Relaxed structures: CdZn3S4

The amount of Bi in CdZn3S4 was varied, by putting it in place of one S atom (site 4 of 8) in cells of 48 and 16 atoms. In each cell the atoms and the lattice relaxed.

CdZn3S4 (P3m1), relaxed in PBEsol (VASP):
{"group": "P3m1", "cell": {"a": 3.858, "c": 25.49}, "sites": [["Cd", "1a", 0, 0, 0.4975], ["Cd", "1b", "1/3", "2/3", 0.7573], ["S", "1a", 0, 0, 0.0958], ["S", "1a", 0, 0, 0.5959], ["S", "1b", "1/3", "2/3", 0.2158], ["S", "1b", "1/3", "2/3", 0.4556], ["S", "1b", "1/3", "2/3", 0.8557], ["S", "1c", "2/3", "1/3", 0.3362], ["S", "1c", "2/3", "1/3", 0.7154], ["S", "1c", "2/3", "1/3", 0.9758], ["Zn", "1a", 0, 0, 0.0048], ["Zn", "1b", "1/3", "2/3", 0.1248], ["Zn", "1b", "1/3", "2/3", 0.3651], ["Zn", "1c", "2/3", "1/3", 0.2451], ["Zn", "1c", "2/3", "1/3", 0.6249], ["Zn", "1c", "2/3", "1/3", 0.8848]]}

Bi substituting for S (site 4 of 8) in CdZn3S4 (P3m1), 4.17% Bi, spin-polarized, relaxed in PBEsol (VASP):
{"group": "P31m", "cell": {"a": 6.714, "c": 25.746}, "sites": [["Bi", "1a", 0, 0, 0.3352], ["Cd", "3c", 0, 0.3277, 0.5017], ["Cd", "3c", 0, 0.6655, 0.7581], ["S", "1a", 0, 0, 0.7178], ["S", "1a", 0, 0, 0.9736], ["S", "2b", "1/3", "2/3", 0.3352], ["S", "2b", "1/3", "2/3", 0.7168], ["S", "2b", "1/3", "2/3", 0.9742], ["S", "3c", 0, 0.3303, 0.0925], ["S", "3c", 0, 0.3318, 0.5991], ["S", "3c", 0, 0.6595, 0.4604], ["S", "3c", 0, 0.6601, 0.211], ["S", "3c", 0, 0.6662, 0.8555], ["Zn", "1a", 0, 0, 0.2348], ["Zn", "1a", 0, 0, 0.6284], ["Zn", "1a", 0, 0, 0.8836], ["Zn", "2b", "1/3", "2/3", 0.2421], ["Zn", "2b", "1/3", "2/3", 0.6271], ["Zn", "2b", "1/3", "2/3", 0.8842], ["Zn", "3c", 0, 0.3325, 0.0024], ["Zn", "3c", 0, 0.6329, 0.3712], ["Zn", "3c", 0, 0.6621, 0.1209]]}

Bi substituting for S (site 4 of 8) in CdZn3S4 (P3m1), 12.5% Bi, relaxed in PBEsol (VASP):
16
Lattice="3.8791 0 0 -1.9396 3.3594 0 0 0 26.5469" pbc="T T T"
S 0 0 2.252
Zn 0 2.24 2.981
S 0 2.24 5.304
Zn 1.94 1.12 6.041
Bi 1.94 1.12 8.768
Zn 0 2.24 10.254
S 0 2.24 12.517
Cd 0 0 13.586
S 0 0 16.091
Zn 1.94 1.12 16.827
S 1.94 1.12 19.132
Cd 0 2.24 20.189
S 0 2.24 22.697
Zn 1.94 1.12 23.43
S 1.94 1.12 25.749
Zn 0 0 26.478

Bi substituting for S (site 4 of 8) in CdZn3S4 (P3m1), 12.5% Bi, relaxed in PBE (Quantum ESPRESSO):
16
Lattice="3.9441 0 0 -1.9721 3.4157 0 0 0 26.9634" pbc="T T T"
S 0 0 2.279
Zn 0 2.277 3.018
S 0 2.277 5.379
Zn 1.972 1.139 6.13
Bi 1.972 1.139 8.912
Zn 0 2.277 10.43
S 0 2.277 12.728
Cd 0 0 13.804
S 0 0 16.349
Zn 1.972 1.139 17.099
S 1.972 1.139 19.438
Cd 0 2.277 20.498
S 0 2.277 23.047
Zn 1.972 1.139 23.796
S 1.972 1.139 26.147
Zn 0 0 26.887
